Relaxed structures: U2Co2Sn

In U2Co2Sn, a fraction x of the Co atoms was replaced by Pt. Every composition used one cell of 10 atoms with 4 of these sites, and the atoms and the lattice relaxed.

U2Co2Sn (P4/mbm), spin-polarized, unstable to distortion according to a learned potential, relaxed in rVV10 (our DFT code) (doubtful):
{"group": "P4/mbm", "cell": {"a": 7.409, "c": 3.434}, "sites": [["Co", "4g", 0.1341, 0.6341, 0], ["Sn", "2a", 0, 0, 0], ["U", "4h", 0.1664, 0.3336, 0.5]]}

U2Co2Sn (P4/mbm), spin-polarized, unstable to distortion according to a learned potential, relaxed in MS0 (VASP) (doubtful):
{"group": "P4/mbm", "cell": {"a": 7.307, "c": 3.284}, "sites": [["Co", "4g", 0.1342, 0.6342, 0], ["Sn", "2a", 0, 0, 0], ["U", "4h", 0.1637, 0.3363, 0.5]]}

U4Co3PtSn2 (Amm2), spin-polarized, unstable to distortion according to a learned potential, relaxed in rVV10 (our DFT code) (doubtful):
{"group": "Amm2", "cell": {"a": 3.52, "b": 10.624, "c": 10.658}, "sites": [["Co", "2a", 0, 0, 0.1405], ["Co", "4d", 0, 0.1318, 0.494], ["Pt", "2a", 0, 0, 0.8737], ["Sn", "4d", 0, 0.249, 0.2517], ["U", "2b", 0.5, 0, 0.3271], ["U", "2b", 0.5, 0, 0.6519], ["U", "4e", 0.5, 0.1786, 0.0077]]}

U2CoPtSn (Pmc21), spin-polarized, unstable to distortion according to a learned potential, relaxed in rVV10 (our DFT code) (doubtful):
{"group": "Pmc2_1", "cell": {"a": 3.58, "b": 7.637, "c": 7.682}, "sites": [["Co", "2a", 0, 0.3953, 0.8707], ["Pt", "2a", 0, 0.1317, 0.13], ["Sn", "2a", 0, 0.252, 0.4968], ["U", "2b", 0.5, 0.1016, 0.824], ["U", "2b", 0.5, 0.44, 0.1785]]}

U2CoPtSn (Pmc21), spin-polarized, unstable to distortion according to a learned potential, relaxed in MS0 (VASP) (doubtful):
{"group": "Pmc2_1", "cell": {"a": 3.305, "b": 7.404, "c": 7.765}, "sites": [["Co", "2a", 0, 0.4099, 0.9023], ["Pt", "2a", 0, 0.1304, 0.1263], ["Sn", "2a", 0, 0.2352, 0.4779], ["U", "2b", 0.5, 0.1172, 0.8164], ["U", "2b", 0.5, 0.455, 0.177]]}

U4CoPt3Sn2 (Amm2), spin-polarized, unstable to distortion according to a learned potential, relaxed in rVV10 (our DFT code) (doubtful):
{"group": "Amm2", "cell": {"a": 3.629, "b": 11.026, "c": 11.016}, "sites": [["Co", "2a", 0, 0, 0.1354], ["Pt", "2a", 0, 0, 0.8754], ["Pt", "4d", 0, 0.1308, 0.4943], ["Sn", "4d", 0, 0.2487, 0.2504], ["U", "2b", 0.5, 0, 0.3091], ["U", "2b", 0.5, 0, 0.6692], ["U", "4e", 0.5, 0.1646, 0.0108]]}

U2Pt2Sn (P4/mbm), spin-polarized, unstable to distortion according to a learned potential, relaxed in rVV10 (our DFT code):
{"group": "P4/mbm", "cell": {"a": 7.918, "c": 3.687}, "sites": [["Pt", "4g", 0.1294, 0.6294, 0], ["Sn", "2a", 0, 0, 0], ["U", "4h", 0.1724, 0.3276, 0.5]]}

U2Pt2Sn (P4/mbm), spin-polarized, unstable to distortion according to a learned potential, relaxed in HSE06 (our DFT code):
{"group": "P4/mbm", "cell": {"a": 7.829, "c": 3.656}, "sites": [["Pt", "4g", 0.128, 0.628, 0], ["Sn", "2a", 0, 0, 0], ["U", "4h", 0.173, 0.327, 0.5]]}
